Relaxed structures: CaCuO2

The amount of Sn in CaCuO2 was varied, by putting it in place of one Cu atom in cells of 48, 32 and 16 atoms. In each cell the atoms and the lattice relaxed.

CaCuO2 (P4/mmm), relaxed in HISS (our DFT code):
{"group": "P4/mmm", "cell": {"a": 3.827, "c": 3.16}, "sites": [["Ca", "1a", 0, 0, 0], ["Cu", "1d", 0.5, 0.5, 0.5], ["O", "2e", 0, 0.5, 0.5]]}

Sn substituting for Cu in CaCuO2 (P4/mmm), 8.33% Sn, relaxed in r2SCAN (our DFT code):
{"group": "I4", "cell": {"a": 7.751, "c": 18.955}, "sites": [["Ca", "8c", 0.2361, 0.7638, 0.746], ["Ca", "8c", 0.2455, 0.7545, 0.9185], ["Ca", "8c", 0.249, 0.751, 0.0822], ["Cu", "2a", 0, 0, 0.0007], ["Cu", "2a", 0, 0, 0.1733], ["Cu", "2a", 0, 0, 0.4992], ["Cu", "2a", 0, 0, 0.66], ["Cu", "2a", 0, 0, 0.8351], ["Cu", "4b", 0, 0.5, 0.1659], ["Cu", "4b", 0, 0.5, 0.3334], ["Cu", "4b", 0, 0.5, 0.4997], ["O", "8c", 0.0002, 0.7503, 0.6643], ["O", "8c", 0.0002, 0.2474, 0.8327], ["O", "8c", 0.0003, 0.2554, 0.3341], ["O", "8c", 0.0003, 0.7479, 0.1691], ["O", "8c", 0.0003, 0.2496, 0.0003], ["O", "8c", 0.0004, 0.2502, 0.4983], ["Sn", "2a", 0, 0, 0.3138]]}

Sn substituting for Cu in CaCuO2 (P4/mmm), 8.33% Sn, relaxed in r2SCAN+SOC (our DFT code):
{"group": "I4", "cell": {"a": 7.752, "c": 18.954}, "sites": [["Ca", "8c", 0.2362, 0.7638, 0.746], ["Ca", "8c", 0.2455, 0.2455, 0.9184], ["Ca", "8c", 0.249, 0.751, 0.0822], ["Cu", "2a", 0, 0, 0.0007], ["Cu", "2a", 0, 0, 0.1733], ["Cu", "2a", 0, 0, 0.4992], ["Cu", "2a", 0, 0, 0.66], ["Cu", "2a", 0, 0, 0.8351], ["Cu", "4b", 0, 0.5, 0.1659], ["Cu", "4b", 0, 0.5, 0.3335], ["Cu", "4b", 0, 0.5, 0.4997], ["O", "8c", 0, 0.7527, 0.8327], ["O", "8c", 0, 0.7446, 0.3341], ["O", "8c", 0.0001, 0.2497, 0.6643], ["O", "8c", 0.0001, 0.2496, 0.0003], ["O", "8c", 0.0001, 0.2502, 0.4984], ["O", "8c", 0.0001, 0.2522, 0.1691], ["Sn", "2a", 0, 0, 0.3137]]}

Sn substituting for Cu in CaCuO2 (P4/mmm), 8.33% Sn, relaxed in HSE06 (our DFT code):
{"group": "I4", "cell": {"a": 7.777, "c": 19.002}, "sites": [["Ca", "8c", 0.2368, 0.2369, 0.746], ["Ca", "8c", 0.2434, 0.7564, 0.9186], ["Ca", "8c", 0.2494, 0.2495, 0.0823], ["Cu", "2a", 0, 0, 0.0016], ["Cu", "2a", 0, 0, 0.1726], ["Cu", "2a", 0, 0, 0.4978], ["Cu", "2a", 0, 0, 0.6608], ["Cu", "2a", 0, 0, 0.8341], ["Cu", "4b", 0, 0.5, 0.1665], ["Cu", "4b", 0, 0.5, 0.3329], ["Cu", "4b", 0, 0.5, 0.4993], ["O", "8c", 0.0002, 0.7498, 0.0005], ["O", "8c", 0.0002, 0.7493, 0.4977], ["O", "8c", 0.0005, 0.7494, 0.6644], ["O", "8c", 0.0006, 0.2438, 0.8329], ["O", "8c", 0.0006, 0.7475, 0.1694], ["O", "8c", 0.001, 0.2531, 0.3329], ["Sn", "2a", 0, 0, 0.3187]]}

Sn substituting for Cu in CaCuO2 (P4/mmm), 8.33% Sn, relaxed in HISS (our DFT code):
{"group": "I4", "cell": {"a": 7.757, "c": 18.886}, "sites": [["Ca", "8c", 0.2374, 0.7625, 0.7464], ["Ca", "8c", 0.2423, 0.2424, 0.9184], ["Ca", "8c", 0.2494, 0.7506, 0.0825], ["Cu", "2a", 0, 0, 0.0023], ["Cu", "2a", 0, 0, 0.172], ["Cu", "2a", 0, 0, 0.4975], ["Cu", "2a", 0, 0, 0.6608], ["Cu", "2a", 0, 0, 0.8337], ["Cu", "4b", 0, 0.5, 0.1668], ["Cu", "4b", 0, 0.5, 0.3328], ["Cu", "4b", 0, 0.5, 0.4989], ["O", "8c", 0, 0.7607, 0.8328], ["O", "8c", 0.0001, 0.7493, 0.3324], ["O", "8c", 0.0001, 0.252, 0.0005], ["O", "8c", 0.0001, 0.2524, 0.4975], ["O", "8c", 0.0002, 0.2525, 0.6645], ["O", "8c", 0.0003, 0.2546, 0.1692], ["Sn", "2a", 0, 0, 0.3223]]}

Sn substituting for Cu in CaCuO2 (P4/mmm), 12.5% Sn, relaxed in r2SCAN (our DFT code) (doubtful: the cells may differ in a second way, such as a distortion that only some of them made, so their differences needn't come from the stated change):
{"group": "I4/mmm", "cell": {"a": 7.804, "c": 12.588}, "sites": [["Ca", "16m", 0.2385, 0.2385, 0.3712], ["Cu", "2b", 0, 0, 0.5], ["Cu", "4c", 0, 0.5, 0], ["Cu", "4d", 0, 0.5, 0.25], ["Cu", "4e", 0, 0, 0.2353], ["O", "8i", 0, 0.257, 0], ["O", "8j", 0, 0.247, 0.5], ["O", "16n", 0, 0.2507, 0.246], ["Sn", "2a", 0, 0, 0]]}

Sn substituting for Cu in CaCuO2 (P4/mmm), 12.5% Sn, relaxed in PBEsol (our DFT code) (doubtful: the cells may differ in a second way, such as a distortion that only some of them made, so their differences needn't come from the stated change):
{"group": "I4/mmm", "cell": {"a": 7.773, "c": 12.529}, "sites": [["Ca", "16m", 0.2382, 0.2382, 0.1287], ["Cu", "2a", 0, 0, 0], ["Cu", "4c", 0, 0.5, 0], ["Cu", "4d", 0, 0.5, 0.25], ["Cu", "4e", 0, 0, 0.2647], ["O", "8i", 0, 0.2471, 0], ["O", "8j", 0, 0.2587, 0.5], ["O", "16n", 0, 0.2506, 0.2539], ["Sn", "2b", 0, 0, 0.5]]}

Sn substituting for Cu in CaCuO2 (P4/mmm), 12.5% Sn, relaxed in r2SCAN+SOC (our DFT code) (doubtful: the cells may differ in a second way, such as a distortion that only some of them made, so their differences needn't come from the stated change):
{"group": "I4/mmm", "cell": {"a": 7.804, "c": 12.587}, "sites": [["Ca", "16m", 0.2385, 0.2385, 0.1288], ["Cu", "2a", 0, 0, 0], ["Cu", "4c", 0, 0.5, 0], ["Cu", "4d", 0, 0.5, 0.25], ["Cu", "4e", 0, 0, 0.2649], ["O", "8i", 0, 0.247, 0], ["O", "8j", 0, 0.2569, 0.5], ["O", "16n", 0, 0.2507, 0.2541], ["Sn", "2b", 0, 0, 0.5]]}

Sn substituting for Cu in CaCuO2 (P4/mmm), 12.5% Sn, relaxed in HSE06 (our DFT code) (doubtful: the cells may differ in a second way, such as a distortion that only some of them made, so their differences needn't come from the stated change):
{"group": "I4/mmm", "cell": {"a": 7.829, "c": 12.638}, "sites": [["Ca", "16m", 0.2381, 0.2381, 0.3709], ["Cu", "2b", 0, 0, 0.5], ["Cu", "4c", 0, 0.5, 0], ["Cu", "4d", 0, 0.5, 0.25], ["Cu", "4e", 0, 0, 0.2375], ["O", "8i", 0, 0.2533, 0], ["O", "8j", 0, 0.2431, 0.5], ["O", "16n", 0, 0.2518, 0.2462], ["Sn", "2a", 0, 0, 0]]}

Sn substituting for Cu in CaCuO2 (P4/mmm), 12.5% Sn, relaxed in HISS (our DFT code) (doubtful: the cells may differ in a second way, such as a distortion that only some of them made, so their differences needn't come from the stated change):
{"group": "I4/mmm", "cell": {"a": 7.808, "c": 12.563}, "sites": [["Ca", "16m", 0.2383, 0.2383, 0.129], ["Cu", "2a", 0, 0, 0], ["Cu", "4c", 0, 0.5, 0], ["Cu", "4d", 0, 0.5, 0.25], ["Cu", "4e", 0, 0, 0.2624], ["O", "8i", 0, 0.238, 0], ["O", "8j", 0, 0.2509, 0.5], ["O", "16n", 0, 0.2535, 0.2541], ["Sn", "2b", 0, 0, 0.5]]}

Sn substituting for Cu in CaCuO2 (P4/mmm), 25% Sn, relaxed in r2SCAN (our DFT code):
{"group": "I4mm", "cell": {"a": 7.862, "c": 6.425}, "sites": [["Ca", "8c", 0.2368, 0.2368, 0.2482], ["Cu", "2a", 0, 0, 0.9814], ["Cu", "4b", 0, 0.5, 0.4958], ["O", "8d", 0, 0.2521, 0.0018], ["O", "8d", 0, 0.2539, 0.485], ["Sn", "2a", 0, 0, 0.5791]]}

Sn substituting for Cu in CaCuO2 (P4/mmm), 25% Sn, relaxed in PBEsol (our DFT code):
{"group": "I4mm", "cell": {"a": 7.833, "c": 6.385}, "sites": [["Ca", "8c", 0.2361, 0.2361, 0.747], ["Cu", "2a", 0, 0, 0.4824], ["Cu", "4b", 0, 0.5, 0.4951], ["O", "8d", 0, 0.2515, 0.501], ["O", "8d", 0, 0.2552, 0.984], ["Sn", "2a", 0, 0, 0.08]]}

Sn substituting for Cu in CaCuO2 (P4/mmm), 25% Sn, relaxed in LDA (GPAW):
{"group": "I4mm", "cell": {"a": 7.76, "c": 6.27}, "sites": [["Ca", "8c", 0.237, 0.237, 0.7468], ["Cu", "2a", 0, 0, 0.4827], ["Cu", "4b", 0, 0.5, 0.4953], ["O", "8d", 0, 0.2516, 0.4996], ["O", "8d", 0, 0.2539, 0.9855], ["Sn", "2a", 0, 0, 0.0796]]}

Sn substituting for Cu in CaCuO2 (P4/mmm), 25% Sn, relaxed in r2SCAN+SOC (our DFT code):
{"group": "I4mm", "cell": {"a": 7.859, "c": 6.426}, "sites": [["Ca", "8c", 0.2369, 0.2369, 0.2481], ["Cu", "2a", 0, 0, 0.9814], ["Cu", "4b", 0, 0.5, 0.4959], ["O", "8d", 0, 0.2522, 0.0018], ["O", "8d", 0, 0.2539, 0.4849], ["Sn", "2a", 0, 0, 0.5793]]}

Sn substituting for Cu in CaCuO2 (P4/mmm), 25% Sn, relaxed in HSE06 (our DFT code):
{"group": "I4mm", "cell": {"a": 7.881, "c": 6.435}, "sites": [["Ca", "8c", 0.2368, 0.2368, 0.2481], ["Cu", "2a", 0, 0, 0.9852], ["Cu", "4b", 0, 0.5, 0.4957], ["O", "8d", 0, 0.251, 0.0009], ["O", "8d", 0, 0.2526, 0.4855], ["Sn", "2a", 0, 0, 0.5771]]}

Sn substituting for Cu in CaCuO2 (P4/mmm), 25% Sn, relaxed in HISS (our DFT code):
{"group": "I4mm", "cell": {"a": 7.856, "c": 6.39}, "sites": [["Ca", "8c", 0.2377, 0.2377, 0.7475], ["Cu", "2a", 0, 0, 0.4875], ["Cu", "4b", 0, 0.5, 0.495], ["O", "8d", 0, 0.2458, 0.4997], ["O", "8d", 0, 0.2504, 0.9853], ["Sn", "2a", 0, 0, 0.0728]]}
